Computed properties of HfPdAgIn (F-43m)

The starting structure is a calculated one from the Alexandria database (agm001352040).

Method
The geometry is from r2SCAN (our DFT code, 500 eV cutoff) under symmetry constraints. Values from the hybrid HSE06 (our DFT code) follow a separate relaxation.

Computing times, on virtual CPUs of a shared AMD EPYC server
Method | k-points | One run
r2SCAN (our DFT code) | 9×9×9 | 25 s on 1 CPU
rMS-RPBEl (VASP) | 9×9×9 | not given
r2SCAN+rVV10 (VASP) | 9×9×9 | not given
sX-LDA (VASP) | 8×8×8 | not given
HSE06 (our DFT code) | 7×7×7 | 63 s on 2 CPUs
One run is the wall time to compute the 4-atom cell from scratch, at fixed geometry with those k-points, plus any analysis of its bands, orbitals and charges, which differs between methods. sX-LDA (VASP) takes its exact exchange from every second k-point along each axis.

The plasma energy is the unscreened one, from the bands' slopes on the Fermi surface, which was sampled on a fine grid of its own, and not on the k-mesh. It is not the plasmon's energy, which is shifted by transitions between bands. Among metals that have been measured, Drude fits to optical data mostly come within 10% of such values for simple and noble metals. They are up to about 40% lower for transition metals and their compounds, and lower still for strongly correlated ones. Spin-orbit coupling can matter with Hf: in tests on metals with 5d elements, it lowered the plasma energy by 5% typically and 17% at most. The resistivity is only the part that phonons cause in a perfect, ordered crystal, by the Boltzmann equation with harmonic phonons and no thermal expansion. ABINIT's is scaled to our DFT code's PBEsol plasma energy. In tests, half of 74 compounds measured 1.1 to 2 times r2SCAN's value, or 1.2 to 2.1 times PBEsol's, in part from their defects. A quarter measured more, carbides often several times as much, and a few about a third less than was computed. Spin-orbit coupling is left out, and can matter with Hf: in tests with Ta, W, Re, Ir and Pt, leaving it out put the resistivity 4 to 36% low. HSE06 tends to make a metal's bands too wide and its moments too large, so a GGA is often nearer to measurement.

Structure
data_HfPdAgIn
_symmetry_space_group_name_H-M 'F-43m'
_symmetry_Int_Tables_number 216
_cell_length_a 6.625
_cell_length_b 6.625
_cell_length_c 6.625
_cell_angle_alpha 90
_cell_angle_beta 90
_cell_angle_gamma 90
loop_
_atom_site_label
_atom_site_fract_x
_atom_site_fract_y
_atom_site_fract_z
Pd1 0.25 0.25 0.25
Ag1 0.25 0.25 0.75
In1 0 0 0.5
Hf1 0 0 0

Properties
Property | r2SCAN | HSE06
Formation energy (eV/atom) | −0.410 | −0.483
Volume per atom (Å³) | 18.17 | 18.29
Resistivity from phonons at 300 K (mean over directions), in μΩ cm | 28.3 | n/a
Drude plasma energy (mean over directions), in eV | 4.28 | n/a

It has no band gap in r2SCAN. It has none in sX-LDA or HSE06 either.

Stability
At 0 K, r2SCAN finds no imaginary vibration in a supercell of 256 atoms.